Relaxed structures: MnGe4Se2Te3

A uniaxial stress strained MnGe4Se2Te3 along [001]. Positive strain is tensile. The atoms and the rest of the lattice relaxed, so that the only stress is the imposed one.

MnGe4Se2Te3 (I4mm), -1% uniaxial strain along [001], spin-polarized, relaxed in PBE (VASP):
{"group": "I4mm", "cell": {"a": 4.133, "c": 29.136}, "sites": [["Ge", "2a", 0, 0, 0.1931], ["Ge", "2a", 0, 0, 0.3982], ["Ge", "2a", 0, 0, 0.6017], ["Ge", "2a", 0, 0, 0.9937], ["Mn", "2a", 0, 0, 0.804], ["Se", "2a", 0, 0, 0.1022], ["Se", "2a", 0, 0, 0.8988], ["Te", "2a", 0, 0, 0.3014], ["Te", "2a", 0, 0, 0.5017], ["Te", "2a", 0, 0, 0.7051]]}

MnGe4Se2Te3 (I4mm), +1% uniaxial strain along [001], spin-polarized, relaxed in PBE (VASP):
{"group": "I4mm", "cell": {"a": 4.127, "c": 29.724}, "sites": [["Ge", "2a", 0, 0, 0.1926], ["Ge", "2a", 0, 0, 0.3982], ["Ge", "2a", 0, 0, 0.6016], ["Ge", "2a", 0, 0, 0.9904], ["Mn", "2a", 0, 0, 0.8018], ["Se", "2a", 0, 0, 0.1045], ["Se", "2a", 0, 0, 0.8993], ["Te", "2a", 0, 0, 0.3033], ["Te", "2a", 0, 0, 0.503], ["Te", "2a", 0, 0, 0.7053]]}

MnGe4Se2Te3 (I4mm), +2% uniaxial strain along [001], spin-polarized, relaxed in PBE (VASP):
{"group": "I4mm", "cell": {"a": 4.123, "c": 30.018}, "sites": [["Ge", "2a", 0, 0, 0.1922], ["Ge", "2a", 0, 0, 0.3982], ["Ge", "2a", 0, 0, 0.6011], ["Ge", "2a", 0, 0, 0.9896], ["Mn", "2a", 0, 0, 0.8003], ["Se", "2a", 0, 0, 0.1054], ["Se", "2a", 0, 0, 0.8999], ["Te", "2a", 0, 0, 0.3043], ["Te", "2a", 0, 0, 0.5037], ["Te", "2a", 0, 0, 0.7053]]}

MnGe4Se2Te3 (I4mm), +2% uniaxial strain along [001], other dimensions held, spin-polarized, relaxed in PBE (VASP):
{"group": "I4mm", "cell": {"a": 4.13, "c": 30.018}, "sites": [["Ge", "2a", 0, 0, 0.1922], ["Ge", "2a", 0, 0, 0.3982], ["Ge", "2a", 0, 0, 0.6011], ["Ge", "2a", 0, 0, 0.9896], ["Mn", "2a", 0, 0, 0.8003], ["Se", "2a", 0, 0, 0.1054], ["Se", "2a", 0, 0, 0.8999], ["Te", "2a", 0, 0, 0.3043], ["Te", "2a", 0, 0, 0.5036], ["Te", "2a", 0, 0, 0.7054]]}
